Relaxed structures: Sc3AlN4

One point defect at a time was put into strained Sc3AlN4: Al vacancy; Sc-on-Al antisite; Sc vacancy (site 1 of 2). The perfect cell has 32 atoms. Its lattice was held, and the atoms relaxed.

Sc3AlN4 (Pmmm), under +0.75% of biaxial strain in the (100) plane ({110} on the underlying cubic axes), relaxed in PBEsol (VASP):
{"group": "Pmmm", "cell": {"a": 3.084, "b": 4.45, "c": 6.21}, "sites": [["Al", "1h", 0.5, 0.5, 0.5], ["N", "1b", 0.5, 0, 0], ["N", "1d", 0.5, 0, 0.5], ["N", "2r", 0, 0.5, 0.2655], ["Sc", "1f", 0.5, 0.5, 0], ["Sc", "2q", 0, 0, 0.2554]]}

A neutral Al vacancy in Sc3AlN4 (Pmmm), under +0.75% of biaxial strain in the (100) plane ({110} on the underlying cubic axes), 32-atom cell, spin-polarized, relaxed in PBEsol (VASP):
{"group": "Fmmm", "cell": {"a": 8.901, "b": 12.334, "c": 12.421}, "sites": [["Al", "4a", 0, 0, 0], ["Al", "8h", 0, 0.247, 0.5], ["N", "8d", 0.25, 0, 0.25], ["N", "8e", 0.25, 0.25, 0], ["N", "8f", 0.25, 0.25, 0.25], ["N", "8g", 0.221, 0, 0], ["N", "16m", 0, 0.1267, 0.1198], ["N", "16m", 0, 0.1343, 0.3755], ["Sc", "8c", 0, 0.25, 0.25], ["Sc", "8i", 0, 0, 0.2537], ["Sc", "32p", 0.2488, 0.1236, 0.3791]]}

A neutral Sc-on-Al antisite in Sc3AlN4 (Pmmm), under +0.75% of biaxial strain in the (100) plane ({110} on the underlying cubic axes), 32-atom cell, relaxed in PBEsol (VASP):
{"group": "Fmmm", "cell": {"a": 8.901, "b": 12.334, "c": 12.421}, "sites": [["Al", "4a", 0, 0, 0], ["Al", "8h", 0, 0.2479, 0], ["N", "8d", 0.25, 0, 0.25], ["N", "8e", 0.25, 0.25, 0], ["N", "8f", 0.25, 0.25, 0.25], ["N", "8g", 0.246, 0, 0], ["N", "16m", 0, 0.1248, 0.1168], ["N", "16m", 0, 0.1287, 0.378], ["Sc", "4b", 0, 0, 0.5], ["Sc", "8c", 0, 0.25, 0.25], ["Sc", "8i", 0, 0, 0.2481], ["Sc", "32p", 0.2492, 0.1256, 0.1231]]}

A neutral Sc vacancy (site 1 of 2) in Sc3AlN4 (Pmmm), under +0.75% of biaxial strain in the (100) plane ({110} on the underlying cubic axes), 32-atom cell, spin-polarized, relaxed in PBEsol (VASP):
{"group": "Fmm2", "cell": {"a": 8.901, "b": 12.334, "c": 12.421}, "sites": [["Al", "16e", 0.2439, 0.1228, 0.2513], ["N", "8b", 0.25, 0.25, 0.1333], ["N", "8b", 0.25, 0.25, 0.3677], ["N", "8c", 0, 0.1247, 0], ["N", "8c", 0, 0.125, 0.7507], ["N", "8c", 0, 0.1291, 0.2466], ["N", "8c", 0, 0.1309, 0.5069], ["N", "8d", 0.2417, 0, 0.8646], ["N", "8d", 0.2494, 0, 0.1321], ["Sc", "4a", 0, 0, 0.1328], ["Sc", "4a", 0, 0, 0.6259], ["Sc", "4a", 0, 0, 0.8721], ["Sc", "8c", 0, 0.246, 0.3727], ["Sc", "8c", 0, 0.25, 0.6273], ["Sc", "16e", 0.2464, 0.123, 0.4971]]}
